Relaxed structures: V3Co2

In V3Co2, every Co atom was replaced by Fe, Ni, Ru or Rh. Each began in the structure of V3Co2, and the atoms and the lattice relaxed within its symmetry.

V3Co2 (C2/c), relaxed in r2SCAN+rVV10:
{"group": "C2/c", "cell": {"a": 8.791, "b": 4.407, "c": 6.52, "beta": 110.61}, "sites": [["Co", "8f", 0.1053, 0.3294, 0.9493], ["V", "4e", 0, 0.2185, 0.25], ["V", "8f", 0.1813, 0.176, 0.6552]]}

V3Co2 (C2/c), relaxed in HSE06:
{"group": "C2/c", "cell": {"a": 8.692, "b": 4.474, "c": 6.485, "beta": 110.33}, "sites": [["Co", "8f", 0.1065, 0.3398, 0.9416], ["V", "4e", 0, 0.235, 0.25], ["V", "8f", 0.1797, 0.1544, 0.6653]]}

V3Fe2 (C2/m), relaxed in PBEsol:
{"group": "C2/m", "cell": {"a": 6.964, "b": 4.02, "c": 4.741, "beta": 119.29}, "sites": [["Fe", "4i", 0.1037, 0.5, 0.8117], ["V", "2a", 0, 0, 0], ["V", "4i", 0.2003, 0, 0.6005]]}

V3Fe2 (C2/m), relaxed in r2SCAN+rVV10:
{"group": "C2/m", "cell": {"a": 6.98, "b": 4.029, "c": 4.765, "beta": 119.23}, "sites": [["Fe", "4i", 0.1043, 0, 0.8131], ["V", "2b", 0, 0.5, 0], ["V", "4i", 0.2009, 0.5, 0.6026]]}

V3Fe2 (C2/m), relaxed in HSE06:
{"group": "C2/m", "cell": {"a": 6.963, "b": 4.024, "c": 4.771, "beta": 119.14}, "sites": [["Fe", "4i", 0.1051, 0, 0.8161], ["V", "2b", 0, 0.5, 0], ["V", "4i", 0.2024, 0.5, 0.6065]]}

V3Ni2 (C2/c), relaxed in PBEsol:
{"group": "C2/c", "cell": {"a": 8.642, "b": 4.574, "c": 6.49, "beta": 112.7}, "sites": [["Ni", "8f", 0.1025, 0.3378, 0.4514], ["V", "4e", 0, 0.1803, 0.75], ["V", "8f", 0.1868, 0.1511, 0.1439]]}

V3Ni2 (C2/c), relaxed in r2SCAN+rVV10:
{"group": "C2/c", "cell": {"a": 8.67, "b": 4.586, "c": 6.509, "beta": 112.96}, "sites": [["Ni", "8f", 0.1028, 0.3384, 0.4519], ["V", "4e", 0, 0.1818, 0.75], ["V", "8f", 0.1862, 0.1511, 0.1444]]}

V3Ni2 (C2/c), relaxed in HSE06:
{"group": "C2/c", "cell": {"a": 8.725, "b": 4.607, "c": 6.43, "beta": 112.99}, "sites": [["Ni", "8f", 0.1037, 0.3384, 0.4537], ["V", "4e", 0, 0.1812, 0.75], ["V", "8f", 0.1841, 0.154, 0.1393]]}

V3Ru2 (C2/m), relaxed in PBEsol:
{"group": "C2/m", "cell": {"a": 7.231, "b": 4.172, "c": 4.94, "beta": 119.19}, "sites": [["Ru", "4i", 0.1033, 0.5, 0.8103], ["V", "2a", 0, 0, 0], ["V", "4i", 0.1964, 0, 0.5888]]}

V3Ru2 (C2/m), relaxed in r2SCAN+rVV10:
{"group": "C2/m", "cell": {"a": 7.248, "b": 4.186, "c": 4.96, "beta": 119.14}, "sites": [["Ru", "4i", 0.1034, 0.5, 0.8105], ["V", "2a", 0, 0, 0], ["V", "4i", 0.1969, 0, 0.5905]]}

V3Ru2 (C2/m), relaxed in HSE06:
{"group": "C2/m", "cell": {"a": 7.229, "b": 4.172, "c": 4.948, "beta": 119.13}, "sites": [["Ru", "4i", 0.1039, 0.5, 0.8118], ["V", "2a", 0, 0, 0], ["V", "4i", 0.1973, 0, 0.5915]]}

V3Rh2 (C2/c), relaxed in PBEsol:
{"group": "C2/c", "cell": {"a": 9.204, "b": 4.752, "c": 6.435, "beta": 109.91}, "sites": [["Rh", "8f", 0.1044, 0.3358, 0.9594], ["V", "4e", 0, 0.1639, 0.25], ["V", "8f", 0.189, 0.1537, 0.6361]]}

V3Rh2 (C2/c), relaxed in r2SCAN+rVV10:
{"group": "C2/c", "cell": {"a": 9.311, "b": 4.857, "c": 6.249, "beta": 108.92}, "sites": [["Rh", "8f", 0.1058, 0.3398, 0.9632], ["V", "4e", 0, 0.1545, 0.25], ["V", "8f", 0.1904, 0.1492, 0.6328]]}

V3Rh2 (C2/c), relaxed in HSE06:
{"group": "C2/c", "cell": {"a": 9.403, "b": 4.953, "c": 5.992, "beta": 107.27}, "sites": [["Rh", "8f", 0.109, 0.3456, 0.9685], ["V", "4e", 0, 0.1458, 0.25], ["V", "8f", 0.1909, 0.1469, 0.6297]]}

V3Ru2 (C2/c), held on the lattice of V3Co2, relaxed in r2SCAN:
{"group": "C2/c", "cell": {"a": 8.809, "b": 4.417, "c": 6.542, "beta": 110.58}, "sites": [["Ru", "8f", 0.0957, 0.2503, 0.9506], ["V", "4e", 0, 0.2497, 0.25], ["V", "8f", 0.2055, 0.2498, 0.6495]]}

V3Ru2 (C2/c), held on the lattice of V3Co2, relaxed in PBEsol:
{"group": "C2/c", "cell": {"a": 8.751, "b": 4.405, "c": 6.506, "beta": 110.82}, "sites": [["Ru", "8f", 0.0959, 0.2501, 0.9499], ["V", "4e", 0, 0.2499, 0.25], ["V", "8f", 0.2064, 0.25, 0.6499]]}

V3Ru2 (C2/c), held on the lattice of V3Co2, relaxed in r2SCAN+rVV10:
{"group": "C2/c", "cell": {"a": 8.789, "b": 4.407, "c": 6.521, "beta": 110.62}, "sites": [["Ru", "8f", 0.0957, 0.2501, 0.9505], ["V", "4e", 0, 0.2499, 0.25], ["V", "8f", 0.2057, 0.2499, 0.6496]]}
